AgCrWS4 (P2/m)

The starting structure is that of KCr2S4 (P2/m), with K replaced by Ag and half of the Cr replaced by W in one ordered arrangement.

Method
VASP relaxed the cell in PBE, with PBE PAW potentials (S, Cr_pv, Ag, W_sv), a 500 eV cutoff, Gaussian smearing of 0.1 eV. A copy was also relaxed with the machine-learned potential MACE-MPA-0.

Computing times, on virtual CPUs of a shared server
Method | k-points | One run
PBE (VASP) | 8×12×5 | 2.8 min on 12 CPUs
r2SCAN (VASP) | 8×12×5 | 11 min on 16 CPUs
MACE-MPA-0 | n/a | under 1 s on 1 CPU
One run is the wall time to compute the 7-atom cell from scratch, at fixed geometry with those k-points, plus any analysis of its bands, orbitals and charges, which differs between methods.

A machine-learned potential finds that this structure, once disturbed, distorts and gains at least 89 meV per atom. The density of states is a broadened average over interpolated bands, and can be 20% or more from the value at the Fermi level itself. The formation energy's elemental references include the S8 molecule. The spins were started parallel, and another order may lie lower.

Structure
The crystal is monoclinic (P2/m). Its primitive cell in fractional coordinates:
a, b, c = 5.696, 3.326, 8.864 Å; α, β, γ = 90°, 58.66°, 90°
S 0.3073 0 0.3126
S 0.8309 0.5 0.3039
S 0.1691 0.5 0.6961
S 0.6927 0 0.6874
Cr 0 0.5 0.5
Ag 0.5 0 0
W 0.5 0 0.5

Properties
Property | PBE | MACE-MPA-0
Formation energy (eV/atom) | −0.430 | −0.434
Spin moment per atom (μB) | 0.22 | n/a
Volume per atom (Å³) | 20.49 | 21.51
Bulk modulus (GPa) | n/a | 45
Density of states at E_F (states/eV per atom) | 0.31 | n/a

It has no band gap in PBE, and the states at the Fermi level are mainly W d, S p and Cr d. Local-orbital PBEsol in the program SIESTA has no result, as it relaxes the crystal to another structure.

Stability
At 0 K, MACE-MPA-0 finds it unstable, with imaginary vibration at the zone centre (down to 103i cm⁻¹).